ScAuV2O7 (C2)

This crystal was modelled from ScAgV2O7 (C2) by replacing Ag by Au.

Structure relaxed by HSE06 in the program VASP. Also run on that structure: local-orbital PBEsol+U (SIESTA; U = 5.5 eV on Cu 3d, U = 3.5 eV on V 3d). Relaxed separately: r2SCAN (VASP) and the machine-learned potential PET-OMat-S+D3(BJ).

Computing times, on virtual CPUs of a shared Intel Xeon server
Method | k-points | One run
HSE06 (VASP) | 3×3×3 | not given
r2SCAN (VASP) | 5×5×5 | not given
PBEsol+U (SIESTA) | 5×5×5 | 76 s on 4 CPUs
mBJ (VASP) | 5×5×5 | not given
r2SCAN-L (VASP) | 5×5×5 | not given
DD-r2SCANH (VASP) | 3×3×3 | not given
PET-OMat-S+D3(BJ) | n/a | under 1 s on 1 CPU
One run is the wall time to compute the 11-atom cell from scratch, at fixed geometry with those k-points, plus any analysis of its bands, orbitals and charges, which differs between methods. One run of DD-r2SCANH (VASP) leaves out the run for its permittivity. Semilocal runs correct the energies, forces and stresses of HSE06 (VASP) for a coarse k-mesh, and a single run's time leaves them out.

The HSE06 k-mesh is coarse, which can put its gap about 0.05 eV off.

Band gap (eV): HSE06 gives 3.10, r2SCAN gives 2.01, PBEsol+U gives 2.13
Formation energy (eV/atom): HSE06 gives −2.374, r2SCAN gives −2.478
Volume per atom (Å³): HSE06 gives 13.91, r2SCAN gives 13.70, PET-OMat-S+D3(BJ) gives 13.95
Bulk modulus (GPa): PET-OMat-S+D3(BJ) gives 62
Harmonic-mean electron mass (m_e): r2SCAN gives 2.879, PBEsol+U gives 1.724

In HSE06 the gap is indirect. In GPAW, PBEsol gives a harmonic-mean electron mass of 2.291 m_e (while in VASP it gives 2.589 m_e).

At 0 K, PET-OMat-S+D3(BJ) finds no imaginary vibration in a supercell of 22 atoms.

The crystal is monoclinic (C2). Its primitive cell in extended XYZ format, in Å:
11
Lattice="3.6424 -4.2102 -0.0526 3.6424 4.2102 -0.0526 -1.2854 0 5.0058" pbc="T T T"
O 3 -2.406 2.45
O 4.153 2.31 1.42
O 1.847 2.31 3.481
O 4.582 -0.549 1.189
O 1.418 -0.549 3.711
O 4.229 0.993 3.904
O 1.77 0.993 0.997
Sc 3.642 0.89 -0.053
V 4.654 -2.002 1.984
V 1.346 -2.002 2.916
Au 3.642 -3.57 -0.053

Sc has 6 O at 2.11 to 2.15 Å; V has 4 O at 1.66 to 1.77 Å.